Orthorhombic NiAg2Cu4Al from first principles

The starting structure is that of Cu3Al (Pmmn), with 1/2 of the Al replaced by Ni and 1/3 of the Cu replaced by Ag in one ordered arrangement.

Method
VASP relaxed the cell in PBEsol, with PBE PAW potentials (Al, Ni, Cu, Ag), a 500 eV cutoff, Gaussian smearing of 0.1 eV. A copy was also relaxed with the machine-learned potential SevenNet-l3i5.

Computing times, on virtual CPUs of a shared server
Method | k-points | One run
PBEsol (VASP) | 9×8×9 | 2.7 min on 4 CPUs
r2SCAN (VASP) | 9×8×9 | 5.8 min on 8 CPUs
SevenNet-l3i5 | n/a | under 1 s on 1 CPU
One run is the wall time to compute the 8-atom cell from scratch, at fixed geometry with those k-points, plus any analysis of its bands, orbitals and charges, which differs between methods.

The density of states is a broadened average over interpolated bands, and can be 20% or more from the value at the Fermi level itself. The properties listed below are for a state with no moment on Ni.

Properties
Formation energy (eV/atom): PBEsol gives 0.013, SevenNet-l3i5 gives 0.024
Volume per atom (Å³): PBEsol gives 12.96, SevenNet-l3i5 gives 13.65
Bulk modulus (GPa): SevenNet-l3i5 gives 129
Density of states at E_F (states/eV per atom): PBEsol gives 0.40

It has no band gap in PBEsol, and the states at the Fermi level are mainly Ni d and Cu d.

Stability
At 0 K, SevenNet-l3i5 finds no imaginary vibration in a supercell of 64 atoms.

Structure
The crystal is orthorhombic (Pmm2). Its primitive cell in extended XYZ format, in Å:
8
Lattice="4.2594 0 0 0 5.3234 0 0 0 4.5722" pbc="T T T"
Al 0 0 2.98
Ni 2.13 2.662 1.538
Cu 0 2.662 2.963
Cu 2.13 0 1.513
Cu 0 1.364 0.819
Cu 0 3.96 0.819
Ag 2.13 1.341 3.829
Ag 2.13 3.983 3.829